Relaxed structures: CdHg5Se2Te4

In CdHg5Se2Te4 at 2 GPa, every Cd atom was replaced by Mg, Zn or Pb. Each began in the structure of CdHg5Se2Te4, and the atoms and the lattice relaxed at 2 GPa within its symmetry.

CdHg5Se2Te4 (Cm), at 2 GPa, relaxed in r2SCAN+rVV10 (our DFT code):
{"group": "Cm", "cell": {"a": 14.806, "b": 4.478, "c": 12.562, "beta": 115.08}, "sites": [["Cd", "2a", 0.1634, 0.5, 0.3481], ["Hg", "2a", 0.0056, 0, 0.4979], ["Hg", "2a", 0.1798, 0.5, 0.8321], ["Hg", "2a", 0.3278, 0, 0.1665], ["Hg", "2a", 0.3325, 0, 0.6659], ["Hg", "2a", 0.4914, 0.5, 0.991], ["Se", "2a", 0.1691, 0, 0.4626], ["Se", "2a", 0.3348, 0.5, 0.7836], ["Te", "2a", 0.0033, 0.5, 0.6263], ["Te", "2a", 0.1641, 0, 0.9524], ["Te", "2a", 0.329, 0.5, 0.2966], ["Te", "2a", 0.4991, 0, 0.127]]}

CdHg5Se2Te4 (Cm), at 2 GPa, relaxed in HISS (our DFT code):
{"group": "Cm", "cell": {"a": 14.777, "b": 4.47, "c": 12.593, "beta": 115.13}, "sites": [["Cd", "2a", 0.3356, 0, 0.6526], ["Hg", "2a", 0.0075, 0, 0.0092], ["Hg", "2a", 0.1685, 0.5, 0.333], ["Hg", "2a", 0.1709, 0.5, 0.8333], ["Hg", "2a", 0.323, 0, 0.1689], ["Hg", "2a", 0.4942, 0.5, 0.5013], ["Se", "2a", 0.1661, 0, 0.2152], ["Se", "2a", 0.331, 0.5, 0.5369], ["Te", "2a", 0.0005, 0.5, 0.8741], ["Te", "2a", 0.1696, 0, 0.704], ["Te", "2a", 0.3347, 0.5, 0.0469], ["Te", "2a", 0.4983, 0, 0.3745]]}

CdHg5Se2Te4 (Cm), at 2 GPa, relaxed in LDA (CP2K):
{"group": "Cm", "cell": {"a": 14.689, "b": 4.44, "c": 12.469, "beta": 115.1}, "sites": [["Cd", "2a", 0.1639, 0.5, 0.3473], ["Hg", "2a", 0.007, 0, 0.4988], ["Hg", "2a", 0.1786, 0.5, 0.831], ["Hg", "2a", 0.3285, 0, 0.1671], ["Hg", "2a", 0.3307, 0, 0.6663], ["Hg", "2a", 0.4916, 0.5, 0.9903], ["Se", "2a", 0.1692, 0, 0.4623], ["Se", "2a", 0.3346, 0.5, 0.784], ["Te", "2a", 0.0021, 0.5, 0.6262], ["Te", "2a", 0.1646, 0, 0.9527], ["Te", "2a", 0.3298, 0.5, 0.2972], ["Te", "2a", 0.4993, 0, 0.1268]]}

MgHg5Se2Te4 (Cm), at 2 GPa, relaxed in r2SCAN (our DFT code):
{"group": "Cm", "cell": {"a": 14.824, "b": 4.491, "c": 12.582, "beta": 115.05}, "sites": [["Hg", "2a", 0.0042, 0, 0.4929], ["Hg", "2a", 0.1795, 0.5, 0.8314], ["Hg", "2a", 0.3281, 0, 0.1675], ["Hg", "2a", 0.3332, 0, 0.6648], ["Hg", "2a", 0.4923, 0.5, 0.9941], ["Mg", "2a", 0.1633, 0.5, 0.3539], ["Se", "2a", 0.1693, 0, 0.4574], ["Se", "2a", 0.336, 0.5, 0.7841], ["Te", "2a", 0.0018, 0.5, 0.132], ["Te", "2a", 0.0041, 0.5, 0.6236], ["Te", "2a", 0.1643, 0, 0.9523], ["Te", "2a", 0.3238, 0.5, 0.2961]]}

MgHg5Se2Te4 (Cm), at 2 GPa, relaxed in PBEsol (our DFT code):
{"group": "Cm", "cell": {"a": 14.689, "b": 4.464, "c": 12.474, "beta": 114.99}, "sites": [["Hg", "2a", 0.0041, 0, 0.4932], ["Hg", "2a", 0.1785, 0.5, 0.8307], ["Hg", "2a", 0.3289, 0, 0.1677], ["Hg", "2a", 0.333, 0, 0.666], ["Hg", "2a", 0.4928, 0.5, 0.9933], ["Mg", "2a", 0.1627, 0.5, 0.3539], ["Se", "2a", 0.1697, 0, 0.4592], ["Se", "2a", 0.336, 0.5, 0.7844], ["Te", "2a", 0.0017, 0.5, 0.1305], ["Te", "2a", 0.0035, 0.5, 0.6233], ["Te", "2a", 0.1649, 0, 0.9523], ["Te", "2a", 0.3241, 0.5, 0.2955]]}

MgHg5Se2Te4 (Cm), at 2 GPa, relaxed in r2SCAN+rVV10 (our DFT code):
{"group": "Cm", "cell": {"a": 14.739, "b": 4.47, "c": 12.494, "beta": 115.01}, "sites": [["Hg", "2a", 0.0039, 0, 0.4925], ["Hg", "2a", 0.1803, 0.5, 0.8318], ["Hg", "2a", 0.3279, 0, 0.1673], ["Hg", "2a", 0.3337, 0, 0.6648], ["Hg", "2a", 0.4918, 0.5, 0.994], ["Mg", "2a", 0.163, 0.5, 0.3545], ["Se", "2a", 0.1696, 0, 0.4579], ["Se", "2a", 0.3363, 0.5, 0.7836], ["Te", "2a", 0.0018, 0.5, 0.1321], ["Te", "2a", 0.0046, 0.5, 0.6238], ["Te", "2a", 0.1638, 0, 0.9519], ["Te", "2a", 0.3232, 0.5, 0.2959]]}

MgHg5Se2Te4 (Cm), at 2 GPa, relaxed in HISS (our DFT code):
{"group": "Cm", "cell": {"a": 14.713, "b": 4.462, "c": 12.53, "beta": 115.04}, "sites": [["Hg", "2a", 0.0048, 0, 0.4943], ["Hg", "2a", 0.1772, 0.5, 0.8307], ["Hg", "2a", 0.3292, 0, 0.1677], ["Hg", "2a", 0.3323, 0, 0.666], ["Hg", "2a", 0.4928, 0.5, 0.9931], ["Mg", "2a", 0.1639, 0.5, 0.3528], ["Se", "2a", 0.1695, 0, 0.4588], ["Se", "2a", 0.335, 0.5, 0.7846], ["Te", "2a", 0.0017, 0.5, 0.13], ["Te", "2a", 0.0028, 0.5, 0.6234], ["Te", "2a", 0.1653, 0, 0.9529], ["Te", "2a", 0.3257, 0.5, 0.2958]]}

ZnHg5Se2Te4 (Cm), at 2 GPa, relaxed in r2SCAN (our DFT code):
{"group": "Cm", "cell": {"a": 14.768, "b": 4.428, "c": 12.542, "beta": 115.28}, "sites": [["Hg", "2a", 0.0094, 0, 0.4934], ["Hg", "2a", 0.1815, 0.5, 0.8313], ["Hg", "2a", 0.3263, 0, 0.1723], ["Hg", "2a", 0.3285, 0, 0.6567], ["Hg", "2a", 0.4935, 0.5, 0.9981], ["Se", "2a", 0.1673, 0, 0.4461], ["Se", "2a", 0.3377, 0.5, 0.7841], ["Te", "2a", 0.0028, 0.5, 0.1407], ["Te", "2a", 0.0046, 0.5, 0.6242], ["Te", "2a", 0.1647, 0, 0.9546], ["Te", "2a", 0.3209, 0.5, 0.3026], ["Zn", "2a", 0.1629, 0.5, 0.346]]}

ZnHg5Se2Te4 (Cm), at 2 GPa, relaxed in PBEsol (our DFT code):
{"group": "Cm", "cell": {"a": 14.639, "b": 4.396, "c": 12.425, "beta": 115.27}, "sites": [["Hg", "2a", 0.0063, 0, 0.002], ["Hg", "2a", 0.1716, 0.5, 0.3422], ["Hg", "2a", 0.173, 0.5, 0.8277], ["Hg", "2a", 0.3196, 0, 0.1695], ["Hg", "2a", 0.4906, 0.5, 0.5069], ["Se", "2a", 0.1624, 0, 0.2154], ["Se", "2a", 0.3322, 0.5, 0.5533], ["Te", "2a", 0.179, 0, 0.6978], ["Te", "2a", 0.3352, 0.5, 0.0455], ["Te", "2a", 0.4961, 0, 0.3765], ["Te", "2a", 0.4969, 0, 0.8596], ["Zn", "2a", 0.337, 0, 0.6536]]}

ZnHg5Se2Te4 (Cm), at 2 GPa, relaxed in r2SCAN+rVV10 (our DFT code):
{"group": "Cm", "cell": {"a": 14.689, "b": 4.401, "c": 12.461, "beta": 115.29}, "sites": [["Hg", "2a", 0.0094, 0, 0.4933], ["Hg", "2a", 0.1828, 0.5, 0.8318], ["Hg", "2a", 0.3258, 0, 0.1722], ["Hg", "2a", 0.3284, 0, 0.6558], ["Hg", "2a", 0.493, 0.5, 0.9982], ["Se", "2a", 0.1672, 0, 0.4459], ["Se", "2a", 0.3383, 0.5, 0.7836], ["Te", "2a", 0.0025, 0.5, 0.1409], ["Te", "2a", 0.0052, 0.5, 0.6248], ["Te", "2a", 0.1641, 0, 0.9543], ["Te", "2a", 0.3206, 0.5, 0.303], ["Zn", "2a", 0.1626, 0.5, 0.3463]]}

ZnHg5Se2Te4 (Cm), at 2 GPa, relaxed in HISS (our DFT code):
{"group": "Cm", "cell": {"a": 14.653, "b": 4.409, "c": 12.469, "beta": 115.23}, "sites": [["Hg", "2a", 0.0063, 0, 0.0029], ["Hg", "2a", 0.171, 0.5, 0.3407], ["Hg", "2a", 0.1723, 0.5, 0.828], ["Hg", "2a", 0.3214, 0, 0.1692], ["Hg", "2a", 0.4913, 0.5, 0.5064], ["Se", "2a", 0.1637, 0, 0.2153], ["Se", "2a", 0.332, 0.5, 0.5515], ["Te", "2a", 0.1779, 0, 0.6991], ["Te", "2a", 0.3346, 0.5, 0.0451], ["Te", "2a", 0.4966, 0, 0.3768], ["Te", "2a", 0.4968, 0, 0.8613], ["Zn", "2a", 0.3362, 0, 0.6537]]}

PbHg5Se2Te4 (Cm), at 2 GPa, relaxed in r2SCAN (our DFT code):
{"group": "Cm", "cell": {"a": 14.456, "b": 4.55, "c": 13.101, "beta": 112.36}, "sites": [["Hg", "2a", 0.0014, 0, 0.4975], ["Hg", "2a", 0.1739, 0.5, 0.8407], ["Hg", "2a", 0.3332, 0, 0.1645], ["Hg", "2a", 0.3484, 0, 0.6813], ["Hg", "2a", 0.4724, 0.5, 0.9681], ["Pb", "2a", 0.1458, 0.5, 0.3503], ["Se", "2a", 0.1869, 0, 0.4908], ["Se", "2a", 0.3275, 0.5, 0.7756], ["Te", "2a", 0.0147, 0.5, 0.6285], ["Te", "2a", 0.1669, 0, 0.9587], ["Te", "2a", 0.335, 0.5, 0.2971], ["Te", "2a", 0.4939, 0, 0.0969]]}

PbHg5Se2Te4 (Cm), at 2 GPa, relaxed in PBEsol (our DFT code):
{"group": "Cm", "cell": {"a": 14.256, "b": 4.52, "c": 12.981, "beta": 112.29}, "sites": [["Hg", "2a", 0.0258, 0, 0.0319], ["Hg", "2a", 0.1519, 0.5, 0.3185], ["Hg", "2a", 0.1659, 0.5, 0.8331], ["Hg", "2a", 0.3271, 0, 0.16], ["Hg", "2a", 0.4988, 0.5, 0.5033], ["Pb", "2a", 0.3577, 0, 0.6504], ["Se", "2a", 0.1721, 0, 0.2241], ["Se", "2a", 0.3126, 0.5, 0.5097], ["Te", "2a", 0.0051, 0.5, 0.9032], ["Te", "2a", 0.1668, 0, 0.703], ["Te", "2a", 0.3312, 0.5, 0.0404], ["Te", "2a", 0.4848, 0, 0.3724]]}

PbHg5Se2Te4 (Cm), at 2 GPa, relaxed in r2SCAN+rVV10 (our DFT code):
{"group": "Cm", "cell": {"a": 14.134, "b": 4.519, "c": 13.096, "beta": 111.97}, "sites": [["Hg", "2a", 0.1729, 0.5, 0.8422], ["Hg", "2a", 0.3345, 0, 0.167], ["Hg", "2a", 0.3526, 0, 0.6829], ["Hg", "2a", 0.4691, 0.5, 0.9669], ["Hg", "2a", 0.4996, 0.5, 0.4939], ["Pb", "2a", 0.1371, 0.5, 0.352], ["Se", "2a", 0.1913, 0, 0.4907], ["Se", "2a", 0.3276, 0.5, 0.7736], ["Te", "2a", 0.0195, 0.5, 0.6268], ["Te", "2a", 0.1685, 0, 0.9601], ["Te", "2a", 0.3302, 0.5, 0.297], ["Te", "2a", 0.497, 0, 0.0968]]}

PbHg5Se2Te4 (Cm), at 2 GPa, relaxed in HISS (our DFT code):
{"group": "Cm", "cell": {"a": 14.517, "b": 4.522, "c": 13.003, "beta": 112.81}, "sites": [["Hg", "2a", 0.004, 0, 0.5019], ["Hg", "2a", 0.1736, 0.5, 0.8363], ["Hg", "2a", 0.3307, 0, 0.163], ["Hg", "2a", 0.3427, 0, 0.6808], ["Hg", "2a", 0.4789, 0.5, 0.9715], ["Pb", "2a", 0.1511, 0.5, 0.348], ["Se", "2a", 0.1838, 0, 0.4897], ["Se", "2a", 0.3295, 0.5, 0.7795], ["Te", "2a", 0.0092, 0.5, 0.6291], ["Te", "2a", 0.1671, 0, 0.9561], ["Te", "2a", 0.3391, 0.5, 0.2974], ["Te", "2a", 0.4905, 0, 0.0968]]}

PbHg5Se2Te4 (Cm), at 2 GPa, relaxed in LDA (CP2K):
{"group": "Cm", "cell": {"a": 14.097, "b": 4.491, "c": 12.9, "beta": 112.12}, "sites": [["Hg", "2a", 0.0026, 0, 0.4945], ["Hg", "2a", 0.1728, 0.5, 0.8389], ["Hg", "2a", 0.3329, 0, 0.1683], ["Hg", "2a", 0.348, 0, 0.6814], ["Hg", "2a", 0.4742, 0.5, 0.9692], ["Pb", "2a", 0.1399, 0.5, 0.351], ["Se", "2a", 0.1894, 0, 0.4882], ["Se", "2a", 0.3291, 0.5, 0.7759], ["Te", "2a", 0.016, 0.5, 0.6262], ["Te", "2a", 0.1693, 0, 0.9595], ["Te", "2a", 0.3299, 0.5, 0.298], ["Te", "2a", 0.4959, 0, 0.0991]]}
